Relaxed structures: FeCo2Ga

In FeCo2Ga, one Ga atom in 8 was replaced by Ag or Pt. All runs used one cell of 32 atoms, in which the atoms and the lattice relaxed.

Ag substituting for Ga in FeCo2Ga (Fm-3m), 1 in 8, spin-polarized, relaxed in r2SCAN:
{"group": "Fm-3m", "cell": {"a": 11.407}, "sites": [["Ag", "4b", 0, 0, 0.5], ["Co", "32f", 0.1249, 0.1249, 0.1249], ["Co", "32f", 0.127, 0.127, 0.373], ["Fe", "8c", 0.25, 0.25, 0.25], ["Fe", "24e", 0, 0, 0.2488], ["Ga", "4a", 0, 0, 0], ["Ga", "24d", 0, 0.25, 0.25]]}

Ag substituting for Ga in FeCo2Ga (Fm-3m), 1 in 8, spin-polarized, relaxed in PBEsol:
{"group": "Fm-3m", "cell": {"a": 11.303}, "sites": [["Ag", "4b", 0, 0, 0.5], ["Co", "32f", 0.1243, 0.1243, 0.1243], ["Co", "32f", 0.1288, 0.1288, 0.3712], ["Fe", "8c", 0.25, 0.25, 0.25], ["Fe", "24e", 0, 0, 0.2518], ["Ga", "4a", 0, 0, 0], ["Ga", "24d", 0, 0.25, 0.25]]}

Ag substituting for Ga in FeCo2Ga (Fm-3m), 1 in 8, spin-polarized, relaxed in r2SCAN+rVV10:
{"group": "Fm-3m", "cell": {"a": 11.368}, "sites": [["Ag", "4b", 0, 0, 0.5], ["Co", "32f", 0.1249, 0.1249, 0.1249], ["Co", "32f", 0.1271, 0.1271, 0.3729], ["Fe", "8c", 0.25, 0.25, 0.25], ["Fe", "24e", 0, 0, 0.249], ["Ga", "4a", 0, 0, 0], ["Ga", "24d", 0, 0.25, 0.25]]}

Pt substituting for Ga in FeCo2Ga (Fm-3m), 1 in 8, spin-polarized, relaxed in r2SCAN:
{"group": "Fm-3m", "cell": {"a": 11.408}, "sites": [["Co", "32f", 0.1251, 0.1251, 0.1251], ["Co", "32f", 0.1263, 0.1263, 0.3737], ["Fe", "8c", 0.25, 0.25, 0.25], ["Fe", "24e", 0, 0, 0.2486], ["Ga", "4a", 0, 0, 0], ["Ga", "24d", 0, 0.25, 0.25], ["Pt", "4b", 0, 0, 0.5]]}

Pt substituting for Ga in FeCo2Ga (Fm-3m), 1 in 8, spin-polarized, relaxed in PBEsol:
{"group": "Fm-3m", "cell": {"a": 11.296}, "sites": [["Co", "32f", 0.1245, 0.1245, 0.1245], ["Co", "32f", 0.1284, 0.1284, 0.3716], ["Fe", "8c", 0.25, 0.25, 0.25], ["Fe", "24e", 0, 0, 0.2534], ["Ga", "4a", 0, 0, 0], ["Ga", "24d", 0, 0.25, 0.25], ["Pt", "4b", 0, 0, 0.5]]}

Pt substituting for Ga in FeCo2Ga (Fm-3m), 1 in 8, spin-polarized, relaxed in r2SCAN+rVV10:
{"group": "Fm-3m", "cell": {"a": 11.366}, "sites": [["Co", "32f", 0.1251, 0.1251, 0.1251], ["Co", "32f", 0.1264, 0.1264, 0.3736], ["Fe", "8c", 0.25, 0.25, 0.25], ["Fe", "24e", 0, 0, 0.2491], ["Ga", "4a", 0, 0, 0], ["Ga", "24d", 0, 0.25, 0.25], ["Pt", "4b", 0, 0, 0.5]]}
